Relaxed structures: Pd4ZnAl

Films of Pd4ZnAl with (100) faces were cut to different thicknesses. Each has the bulk's composition, and bare surfaces. Indices refer to the conventional cell of the ordered crystal (Pmn21). The in-plane lattice was held at the bulk's, and all atoms relaxed.

The (100) surface of Pd4ZnAl (Pmn21), 4.1 Å film, relaxed in PBEsol (VASP):
12
Lattice="5.3681 0 0 0 7.7394 0 0 0 15.0359" pbc="T T F"
Pd 5.347 0.667 6.256
Zn 2.667 0.506 6.44
Pd 2.651 3.234 6.359
Al 5.36 3.401 6.647
Pd 1.349 5.788 6.716
Pd 4.033 5.752 6.709
Pd 1.335 1.883 8.327
Pd 4.019 1.918 8.319
Al 0.008 7.271 8.389
Zn 2.701 4.375 8.596
Pd 2.717 7.104 8.676
Pd 0.022 4.537 8.78

The (100) surface of Pd4ZnAl (Pmn21), 6.1 Å film, relaxed in PBEsol (VASP):
18
Lattice="5.3681 0 0 0 7.7394 0 0 0 17.0718" pbc="T T F"
Pd 5.006 0.551 6.526
Zn 2.363 0.754 6.455
Pd 2.271 3.325 6.527
Pd 4.206 5.531 6.516
Al 5.023 3.122 6.566
Pd 1.506 6.066 6.558
Pd 1.132 1.735 8.536
Pd 3.806 2.12 8.536
Pd 0.438 4.416 8.536
Zn 3.005 4.654 8.536
Al 0.292 6.961 8.536
Pd 3.13 7.202 8.536
Pd 5.006 0.551 10.546
Al 5.023 3.122 10.506
Pd 2.271 3.325 10.545
Pd 1.506 6.066 10.514
Zn 2.363 0.754 10.617
Pd 4.206 5.531 10.556

The (100) surface of Pd4ZnAl (Pmn21), 8.1 Å film, relaxed in PBEsol (VASP):
24
Lattice="5.3681 0 0 0 7.7394 0 0 0 19.1077" pbc="T T F"
Zn 2.306 0.74 6.417
Pd 4.948 0.56 6.532
Pd 2.259 3.321 6.529
Pd 4.174 5.523 6.522
Al 5.02 3.138 6.563
Pd 1.471 6.041 6.556
Pd 1.12 1.722 8.512
Pd 3.8 2.166 8.542
Al 0.301 6.954 8.528
Pd 3.115 7.212 8.496
Pd 0.409 4.405 8.571
Zn 2.993 4.655 8.558
Pd 4.959 0.535 10.537
Zn 2.375 0.785 10.55
Al 5.067 3.084 10.58
Pd 2.254 3.342 10.611
Pd 4.248 5.592 10.596
Pd 1.568 6.035 10.566
Al 0.348 7.007 12.545
Pd 1.194 1.653 12.586
Pd 3.897 2.171 12.551
Pd 0.42 4.43 12.575
Pd 3.109 7.191 12.579
Zn 3.063 4.61 12.691
